Computed properties of Ga3Al2NSb4 (R3m)

Ga3Al2NSb4 was derived from Ga3Al2PSb4 (R3m; itself made from GaSb by substitution) by replacing P by N.

We optimised the atoms and lattice with plane-wave r2SCAN, keeping the symmetry. For comparison we relaxed it with PBEsol, the machine-learned potential PET-OMAD-S and the hybrid HISS.

Computing times, on virtual CPUs of a shared AMD EPYC server
Method | k-points | One run
r2SCAN | 9×9×9 | 3.4 min on 1 CPU
PBEsol | 9×9×9 | 2.1 min on 1 CPU
HSE06 | 9×9×9 | 95 s on 16 CPUs
HISS | 9×9×9 | 1.9 min on 16 CPUs
PET-OMAD-S | n/a | under 1 s on 1 CPU
One run is the wall time to compute the 10-atom cell from scratch, at fixed geometry with those k-points, plus any analysis of its bands, orbitals and charges, which differs between methods.

A machine-learned potential finds that this structure, once disturbed, distorts and gains at least 117 meV per atom. HISS tends to make a metal's bands too wide and its moments too large, so a GGA is often nearer to measurement. HISS is a doubly range-separated hybrid on PBE, with exact exchange only at middle range. The density of states is a broadened average over interpolated bands, and can be 20% or more from the value at the Fermi level itself.

data_Ga3Al2NSb4
_symmetry_space_group_name_H-M 'R3m'
_symmetry_Int_Tables_number 160
_cell_length_a 4.176
_cell_length_b 4.176
_cell_length_c 51.052
_cell_angle_alpha 90
_cell_angle_beta 90
_cell_angle_gamma 120
loop_
_atom_site_label
_atom_site_fract_x
_atom_site_fract_y
_atom_site_fract_z
Al1 0 0 0.0046
Al2 0 0 0.1952
N1 0 0 0.7514
Ga1 0 0 0.4091
Ga2 0 0 0.7889
Ga3 0 0 0.5999
Sb1 0 0 0.357
Sb2 0 0 0.1433
Sb3 0 0 0.5483
Sb4 0 0 0.9523

Formation energy (eV/atom): r2SCAN gives 0.009, PBEsol gives 0.096, PET-OMAD-S gives 0.086
Volume per atom (Å³): r2SCAN gives 25.71, PBEsol gives 25.40, PET-OMAD-S gives 25.22, HISS gives 25.18
Density of states at E_F (states/eV per atom): r2SCAN gives 0.11, PBEsol gives 0.14, HISS gives 0.08
Highest phonon at Γ (cm⁻¹): r2SCAN gives 592, PBEsol gives 580, PET-OMAD-S gives 576

It has no band gap in r2SCAN. It has none in HSE06 or HISS either.

At 0 K, r2SCAN finds it unstable, with imaginary vibration at the zone centre (down to 100i cm⁻¹).